Relaxed structures: GeS

In GeS, every Ge atom was replaced by Ni or Cu. Each began in the structure of GeS, and the atoms and the lattice relaxed within its symmetry.

GeS (P213), relaxed in PBEsol+SOC (our DFT code):
{"group": "P2_13", "cell": {"a": 5.341}, "sites": [["Ge", "4a", 0.2454, 0.7454, 0.7546], ["S", "4a", 0.2474, 0.2526, 0.7474]]}

GeS (P213), relaxed in BLYP (SIESTA):
{"group": "P2_13", "cell": {"a": 5.954}, "sites": [["Ge", "4a", 0.2246, 0.7246, 0.7754], ["S", "4a", 0.1945, 0.3055, 0.6945]]}

NiS (Fm-3m), relaxed in r2SCAN (our DFT code):
{"group": "Fm-3m", "cell": {"a": 4.708}, "sites": [["Ni", "4a", 0, 0, 0], ["S", "4b", 0, 0, 0.5]]}

NiS (Fm-3m), relaxed in MS-PBEl (VASP):
{"group": "Fm-3m", "cell": {"a": 4.714}, "sites": [["Ni", "4a", 0, 0, 0], ["S", "4b", 0, 0, 0.5]]}

NiS (Fm-3m), relaxed in HISS (our DFT code):
{"group": "Fm-3m", "cell": {"a": 4.67}, "sites": [["Ni", "4a", 0, 0, 0], ["S", "4b", 0, 0, 0.5]]}

NiS (Fm-3m), relaxed in HSE06 (our DFT code):
{"group": "Fm-3m", "cell": {"a": 4.688}, "sites": [["Ni", "4a", 0, 0, 0], ["S", "4b", 0, 0, 0.5]]}

CuS (Fm-3m), unstable to distortion according to a learned potential, relaxed in PBEsol (VASP):
{"group": "Fm-3m", "cell": {"a": 4.807}, "sites": [["Cu", "4a", 0, 0, 0], ["S", "4b", 0, 0, 0.5]]}

CuS (Fm-3m), unstable to distortion according to a learned potential, relaxed in PBEsol+SOC (our DFT code):
{"group": "Fm-3m", "cell": {"a": 4.804}, "sites": [["Cu", "4a", 0, 0, 0], ["S", "4b", 0, 0, 0.5]]}

CuS (Fm-3m), unstable to distortion according to a learned potential, relaxed in r2SCAN (our DFT code):
{"group": "Fm-3m", "cell": {"a": 4.859}, "sites": [["Cu", "4a", 0, 0, 0], ["S", "4b", 0, 0, 0.5]]}

CuS (Fm-3m), unstable to distortion according to a learned potential, relaxed in MS-PBEl (VASP):
{"group": "Fm-3m", "cell": {"a": 4.861}, "sites": [["Cu", "4a", 0, 0, 0], ["S", "4b", 0, 0, 0.5]]}

CuS (Fm-3m), unstable to distortion according to a learned potential, relaxed in HISS (our DFT code):
{"group": "Fm-3m", "cell": {"a": 4.857}, "sites": [["Cu", "4a", 0, 0, 0], ["S", "4b", 0, 0, 0.5]]}

CuS (Fm-3m), unstable to distortion according to a learned potential, relaxed in HSE06 (our DFT code):
{"group": "Fm-3m", "cell": {"a": 4.867}, "sites": [["Cu", "4a", 0, 0, 0], ["S", "4b", 0, 0, 0.5]]}

CuS (Fm-3m), unstable to distortion according to a learned potential, relaxed in BLYP (SIESTA):
{"group": "Fm-3m", "cell": {"a": 5.028}, "sites": [["Cu", "4a", 0, 0, 0], ["S", "4b", 0, 0, 0.5]]}
